Relaxed structures: In3Ga5Te3Se5

Biaxial strain was applied to In3Ga5Te3Se5 in the (11-20) plane. Positive strain is tensile. Indices refer to the conventional cell of the ordered crystal (P3m1). The atoms and the rest of the lattice relaxed, so that the only stress is the imposed one.

In3Ga5Te3Se5 (P3m1), relaxed in r2SCAN+D3(BJ) (GPAW):
{"group": "P3m1", "cell": {"a": 3.963, "c": 33.399}, "sites": [["Ga", "1a", 0, 0, 0.0391], ["Ga", "1a", 0, 0, 0.9664], ["Ga", "1b", "1/3", "2/3", 0.1983], ["Ga", "1c", "2/3", "1/3", 0.7212], ["Ga", "1c", "2/3", "1/3", 0.7941], ["In", "1a", 0, 0, 0.461], ["In", "1a", 0, 0, 0.5437], ["In", "1b", "1/3", "2/3", 0.276], ["Se", "1a", 0, 0, 0.1661], ["Se", "1a", 0, 0, 0.6894], ["Se", "1a", 0, 0, 0.8259], ["Se", "1b", "1/3", "2/3", 0.4221], ["Se", "1c", "2/3", "1/3", 0.071], ["Te", "1a", 0, 0, 0.3226], ["Te", "1b", "1/3", "2/3", 0.5904], ["Te", "1c", "2/3", "1/3", 0.9276]]}

In3Ga5Te3Se5 (P3m1), -0.8% biaxial strain in the (11-20) plane, relaxed in PBE+D3(BJ) (VASP):
{"group": "Cm", "cell": {"a": 6.836, "b": 3.996, "c": 32.658, "beta": 90.0}, "sites": [["Ga", "2a", 0.1659, 0.5, 0.7197], ["Ga", "2a", 0.1662, 0.5, 0.7948], ["Ga", "2a", 0.3339, 0, 0.1969], ["Ga", "2a", 0.498, 0.5, 0.0401], ["Ga", "2a", 0.4991, 0.5, 0.9654], ["In", "2a", 0.0004, 0, 0.5452], ["In", "2a", 0.0011, 0, 0.4603], ["In", "2a", 0.3357, 0, 0.2769], ["Se", "2a", 0.0002, 0, 0.6867], ["Se", "2a", 0.0005, 0, 0.8279], ["Se", "2a", 0.1637, 0.5, 0.0733], ["Se", "2a", 0.3361, 0, 0.4197], ["Se", "2a", 0.4998, 0.5, 0.1636], ["Te", "2a", 0.1642, 0.5, 0.9249], ["Te", "2a", 0.3358, 0, 0.5938], ["Te", "2a", 0.4994, 0.5, 0.3257]]}

In3Ga5Te3Se5 (P3m1), +0.8% biaxial strain in the (11-20) plane, relaxed in PBE+D3(BJ) (VASP):
{"group": "Cm", "cell": {"a": 6.947, "b": 3.963, "c": 33.184, "beta": 90.0}, "sites": [["Ga", "2a", 0.167, 0.5, 0.8024], ["Ga", "2a", 0.3327, 0, 0.2798], ["Ga", "2a", 0.333, 0, 0.2056], ["Ga", "2a", 0.4986, 0.5, 0.9604], ["Ga", "2a", 0.4996, 0.5, 0.0342], ["In", "2a", 0.0005, 0, 0.5392], ["In", "2a", 0.1691, 0.5, 0.7234], ["In", "2a", 0.4998, 0.5, 0.4553], ["Se", "2a", 0.0002, 0, 0.3123], ["Se", "2a", 0.0005, 0, 0.1731], ["Se", "2a", 0.1687, 0.5, 0.5791], ["Se", "2a", 0.3311, 0, 0.9278], ["Se", "2a", 0.4997, 0.5, 0.8352], ["Te", "2a", 0.1684, 0.5, 0.4076], ["Te", "2a", 0.3314, 0, 0.0741], ["Te", "2a", 0.4996, 0.5, 0.6753]]}

In3Ga5Te3Se5 (P3m1), +1.6% biaxial strain in the (11-20) plane, relaxed in PBE+D3(BJ) (VASP):
{"group": "Cm", "cell": {"a": 7.002, "b": 3.95, "c": 33.448, "beta": 90.0}, "sites": [["Ga", "2a", 0.1671, 0.5, 0.8016], ["Ga", "2a", 0.332, 0, 0.28], ["Ga", "2a", 0.3322, 0, 0.2062], ["Ga", "2a", 0.4955, 0.5, 0.9608], ["Ga", "2a", 0.4974, 0.5, 0.0341], ["In", "2a", 0.0021, 0, 0.4556], ["In", "2a", 0.0035, 0, 0.5389], ["In", "2a", 0.1706, 0.5, 0.7231], ["Se", "2a", 0.0002, 0, 0.3122], ["Se", "2a", 0.0004, 0, 0.174], ["Se", "2a", 0.173, 0.5, 0.5784], ["Se", "2a", 0.3273, 0, 0.9284], ["Se", "2a", 0.4992, 0.5, 0.8341], ["Te", "2a", 0.1724, 0.5, 0.4084], ["Te", "2a", 0.328, 0, 0.0736], ["Te", "2a", 0.4991, 0.5, 0.6754]]}

In3Ga5Te3Se5 (P3m1), +1.6% biaxial strain in the (11-20) plane, relaxed in r2SCAN+D3(BJ) (GPAW):
{"group": "Cm", "cell": {"a": 6.973, "b": 3.94, "c": 33.932, "beta": 90.0}, "sites": [["Ga", "2a", 0.1679, 0.5, 0.801], ["Ga", "2a", 0.3319, 0, 0.2784], ["Ga", "2a", 0.332, 0, 0.2064], ["Ga", "2a", 0.496, 0.5, 0.9613], ["Ga", "2a", 0.4977, 0.5, 0.0331], ["In", "2a", 0.0014, 0, 0.4569], ["In", "2a", 0.0027, 0, 0.5386], ["In", "2a", 0.17, 0.5, 0.7243], ["Se", "2a", 0.0001, 0, 0.1752], ["Se", "2a", 0.0001, 0, 0.8326], ["Se", "2a", 0.172, 0.5, 0.5766], ["Se", "2a", 0.3281, 0, 0.9301], ["Se", "2a", 0.4999, 0.5, 0.3095], ["Te", "2a", 0.0001, 0, 0.6787], ["Te", "2a", 0.1714, 0.5, 0.4111], ["Te", "2a", 0.3286, 0, 0.0712]]}

In3Ga5Te3Se5 (P3m1), +1.6% biaxial strain in the (11-20) plane, other dimensions held, relaxed in PBE+D3(BJ) (VASP):
{"group": "Cm", "cell": {"a": 7.002, "b": 3.979, "c": 33.448, "beta": 90.0}, "sites": [["Ga", "2a", 0.167, 0.5, 0.8015], ["Ga", "2a", 0.3324, 0, 0.28], ["Ga", "2a", 0.3325, 0, 0.2063], ["Ga", "2a", 0.497, 0.5, 0.9608], ["Ga", "2a", 0.4984, 0.5, 0.0342], ["In", "2a", 0.0012, 0, 0.4556], ["In", "2a", 0.0022, 0, 0.539], ["In", "2a", 0.1697, 0.5, 0.723], ["Se", "2a", 0.0001, 0, 0.312], ["Se", "2a", 0.0003, 0, 0.1742], ["Se", "2a", 0.1708, 0.5, 0.5783], ["Se", "2a", 0.3294, 0, 0.9286], ["Se", "2a", 0.4996, 0.5, 0.8339], ["Te", "2a", 0.1703, 0.5, 0.4086], ["Te", "2a", 0.3298, 0, 0.0735], ["Te", "2a", 0.4995, 0.5, 0.6756]]}
